V5Fe4Zn3O16 (P-4m2)

The starting structure is that of CoZn3Fe8O16 (P-4m2), with Co replaced by V, and the Fe on one of its sites replaced by V.

Method
VASP relaxed the atoms and the lattice in PBE+U, with PBE PAW potentials (O, V_pv, Fe_pv, Zn), a 520 eV cutoff, Gaussian smearing of 0.05 eV, U = 3.25 eV on V d, U = 5.3 eV on Fe d and 4×4×3 k-points along the computed cell's own vectors. r2SCAN was run once at that geometry, with no U, from the same starting spins. The spins are collinear and spin–orbit coupling is left out, so no moment has an orbital part. An atom's moment is the part within a sphere round it, so the atoms' moments needn't add up to the cell's. In a test, such moments on V to Ni lay typically 0.2 to 0.4 μB from measured ordered moments. In a test, a search of spin orders like the one below ended with antiparallel spins for three in four known antiferromagnets, and with parallel ones for seven in eight ferromagnets.

Computing times, on virtual CPUs of a shared Intel Xeon server
Method | k-points | Work | Runs | Total CPU time
PBE+U (VASP) | 4×4×3 | 1 cell of 28 atoms, relaxed | 6 | 6.7 h
r2SCAN (VASP) | 4×4×3 | 1 cell of 28 atoms, fixed geometry | 1 | 90 min
A total includes any relaxation, mostly from another method's geometry, and further runs for band edges, spin states, other properties or references, whose cells and meshes can differ.

The PBE+U formation energy is against the pure elements, each relaxed by the same method but with no U on V or Fe. It includes the fitted corrections of Wang et al. (2021) that the Materials Project uses: −0.687 eV for each O, −1.700 eV for each V and −2.256 eV for each Fe. In a test on known compounds, such values lay typically 0.05 eV per atom from measured enthalpies, and over 0.18 in one case of ten. It doesn't show whether the crystal is stable against other compounds.

Results
Property | Method and value
Net spin moment of the 28-atom cell | PBE+U gives 29.00 μB, r2SCAN gives 28.87 μB
Formation energy | PBE+U gives −2.064 eV/atom
Volume | PBE+U gives 11.26 Å³ per atom

In PBE+U the state given has parallel spins, and a gap at the computed k-points. Its spins started with sizes of 3 μB on V and 5 μB on Fe. The crystal was first relaxed from a start with parallel spins, and two other patterns of signs were then tried at that geometry. The first state is the one given. The nearest other had antiparallel spins that don't cancel, with a net moment of 25.00 μB for this cell, and lay within 1 meV per atom of Fe or V of it, above or below. So small a difference leaves the true order open. The relaxation kept the symmetry of the atoms and their starting spins. Any distortions of under 0.02 Å were then averaged out.

Structure
The crystal is tetragonal, P-4m2 (No. 115), with a = 6.079 Å, c = 8.532 Å. These and the sites are of the conventional cell, and the computed one has 28 atoms.

Element | Site | Position | Spin moment in PBE+U (μB) | Spin moment in r2SCAN (μB)
O | 4k | 0.2726, 1/2, 0.3811 | 0.23 | 0.30
O | 4j | 0, 0.2307, 0.1129 | 0.00 | 0.00
O | 4k | 1/2, 0.2326, 0.1291 | 0.04 | 0.04
O | 4j | 0.2699, 0, 0.3615 | 0.12 | 0.17
V | 4j | 0.2490, 0, 0.1258 | 1.91 | 1.85
V | 1b | 1/2, 1/2, 0 | 1.97 | 1.95
Fe | 4k | 1/2, 0.2507, 0.3807 | 4.20 | 4.03
Zn | 1d | 0, 0, 1/2 | 0.04 | 0.04
Zn | 2g | 0, 1/2, 0.2513 | 0.04 | 0.04